Relaxed structures: MgScCu2

Biaxial strain was applied to MgScCu2 in the (111) plane. Positive strain is tensile. The atoms and the rest of the lattice relaxed, so that the only stress is the imposed one.

MgScCu2 (Fm-3m), relaxed in OFR2 (VASP):
{"group": "Fm-3m", "cell": {"a": 6.306}, "sites": [["Cu", "8c", 0.25, 0.25, 0.25], ["Mg", "4b", 0, 0, 0.5], ["Sc", "4a", 0, 0, 0]]}

MgScCu2 (Fm-3m), -2% biaxial strain in the (111) plane, relaxed in r2SCAN (our DFT code):
{"group": "R-3m", "cell": {"a": 4.399, "c": 11.139}, "sites": [["Cu", "6c", 0, 0, 0.2483], ["Mg", "3b", 0, 0, 0.5], ["Sc", "3a", 0, 0, 0]]}

MgScCu2 (Fm-3m), -2% biaxial strain in the (111) plane, relaxed in PBEsol (our DFT code):
{"group": "R-3m", "cell": {"a": 4.37, "c": 11.07}, "sites": [["Cu", "6c", 0, 0, 0.2484], ["Mg", "3b", 0, 0, 0.5], ["Sc", "3a", 0, 0, 0]]}

MgScCu2 (Fm-3m), -2% biaxial strain in the (111) plane, relaxed in OFR2 (VASP):
{"group": "R-3m", "cell": {"a": 4.37, "c": 11.071}, "sites": [["Cu", "6c", 0, 0, 0.2478], ["Mg", "3b", 0, 0, 0.5], ["Sc", "3a", 0, 0, 0]]}

MgScCu2 (Fm-3m), -2% biaxial strain in the (111) plane, relaxed in HSE06 (our DFT code):
{"group": "R-3m", "cell": {"a": 4.443, "c": 11.256}, "sites": [["Cu", "6c", 0, 0, 0.2482], ["Mg", "3b", 0, 0, 0.5], ["Sc", "3a", 0, 0, 0]]}

MgScCu2 (Fm-3m), -1% biaxial strain in the (111) plane, relaxed in r2SCAN (our DFT code):
{"group": "R-3m", "cell": {"a": 4.444, "c": 11.062}, "sites": [["Cu", "6c", 0, 0, 0.2492], ["Mg", "3b", 0, 0, 0.5], ["Sc", "3a", 0, 0, 0]]}

MgScCu2 (Fm-3m), -1% biaxial strain in the (111) plane, relaxed in PBEsol (our DFT code):
{"group": "R-3m", "cell": {"a": 4.415, "c": 10.993}, "sites": [["Cu", "6c", 0, 0, 0.2492], ["Mg", "3b", 0, 0, 0.5], ["Sc", "3a", 0, 0, 0]]}

MgScCu2 (Fm-3m), -1% biaxial strain in the (111) plane, relaxed in OFR2 (VASP):
{"group": "R-3m", "cell": {"a": 4.414, "c": 10.992}, "sites": [["Cu", "6c", 0, 0, 0.2489], ["Mg", "3b", 0, 0, 0.5], ["Sc", "3a", 0, 0, 0]]}

MgScCu2 (Fm-3m), -1% biaxial strain in the (111) plane, relaxed in HSE06 (our DFT code):
{"group": "R-3m", "cell": {"a": 4.488, "c": 11.175}, "sites": [["Cu", "6c", 0, 0, 0.2492], ["Mg", "3b", 0, 0, 0.5], ["Sc", "3a", 0, 0, 0]]}

MgScCu2 (Fm-3m), +1% biaxial strain in the (111) plane, relaxed in r2SCAN (our DFT code):
{"group": "R-3m", "cell": {"a": 4.533, "c": 10.932}, "sites": [["Cu", "6c", 0, 0, 0.2507], ["Mg", "3b", 0, 0, 0.5], ["Sc", "3a", 0, 0, 0]]}

MgScCu2 (Fm-3m), +1% biaxial strain in the (111) plane, relaxed in PBEsol (our DFT code):
{"group": "R-3m", "cell": {"a": 4.504, "c": 10.86}, "sites": [["Cu", "6c", 0, 0, 0.2507], ["Mg", "3b", 0, 0, 0.5], ["Sc", "3a", 0, 0, 0]]}

MgScCu2 (Fm-3m), +1% biaxial strain in the (111) plane, relaxed in OFR2 (VASP):
{"group": "R-3m", "cell": {"a": 4.504, "c": 10.86}, "sites": [["Cu", "6c", 0, 0, 0.2509], ["Mg", "3b", 0, 0, 0.5], ["Sc", "3a", 0, 0, 0]]}

MgScCu2 (Fm-3m), +1% biaxial strain in the (111) plane, relaxed in HSE06 (our DFT code):
{"group": "R-3m", "cell": {"a": 4.579, "c": 11.038}, "sites": [["Cu", "6c", 0, 0, 0.2507], ["Mg", "3b", 0, 0, 0.5], ["Sc", "3a", 0, 0, 0]]}

MgScCu2 (Fm-3m), +2% biaxial strain in the (111) plane, relaxed in r2SCAN (our DFT code):
{"group": "R-3m", "cell": {"a": 4.578, "c": 10.872}, "sites": [["Cu", "6c", 0, 0, 0.2514], ["Mg", "3b", 0, 0, 0.5], ["Sc", "3a", 0, 0, 0]]}

MgScCu2 (Fm-3m), +2% biaxial strain in the (111) plane, relaxed in PBEsol (our DFT code):
{"group": "R-3m", "cell": {"a": 4.549, "c": 10.801}, "sites": [["Cu", "6c", 0, 0, 0.2512], ["Mg", "3b", 0, 0, 0.5], ["Sc", "3a", 0, 0, 0]]}

MgScCu2 (Fm-3m), +2% biaxial strain in the (111) plane, relaxed in OFR2 (VASP):
{"group": "R-3m", "cell": {"a": 4.548, "c": 10.807}, "sites": [["Cu", "6c", 0, 0, 0.2515], ["Mg", "3b", 0, 0, 0.5], ["Sc", "3a", 0, 0, 0]]}

MgScCu2 (Fm-3m), +2% biaxial strain in the (111) plane, relaxed in HSE06 (our DFT code):
{"group": "R-3m", "cell": {"a": 4.624, "c": 10.967}, "sites": [["Cu", "6c", 0, 0, 0.2515], ["Mg", "3b", 0, 0, 0.5], ["Sc", "3a", 0, 0, 0]]}

MgScCu2 (Fm-3m), +2% biaxial strain in the (111) plane, other dimensions held, relaxed in r2SCAN (our DFT code):
{"group": "R-3m", "cell": {"a": 4.578, "c": 10.994}, "sites": [["Cu", "6c", 0, 0, 0.2509], ["Mg", "3b", 0, 0, 0.5], ["Sc", "3a", 0, 0, 0]]}

MgScCu2 (Fm-3m), +2% biaxial strain in the (111) plane, other dimensions held, relaxed in PBEsol (our DFT code):
{"group": "R-3m", "cell": {"a": 4.549, "c": 10.924}, "sites": [["Cu", "6c", 0, 0, 0.2509], ["Mg", "3b", 0, 0, 0.5], ["Sc", "3a", 0, 0, 0]]}

MgScCu2 (Fm-3m), +2% biaxial strain in the (111) plane, other dimensions held, relaxed in OFR2 (VASP):
{"group": "R-3m", "cell": {"a": 4.548, "c": 10.922}, "sites": [["Cu", "6c", 0, 0, 0.2511], ["Mg", "3b", 0, 0, 0.5], ["Sc", "3a", 0, 0, 0]]}

MgScCu2 (Fm-3m), +2% biaxial strain in the (111) plane, other dimensions held, relaxed in HSE06 (our DFT code):
{"group": "R-3m", "cell": {"a": 4.624, "c": 11.105}, "sites": [["Cu", "6c", 0, 0, 0.2509], ["Mg", "3b", 0, 0, 0.5], ["Sc", "3a", 0, 0, 0]]}
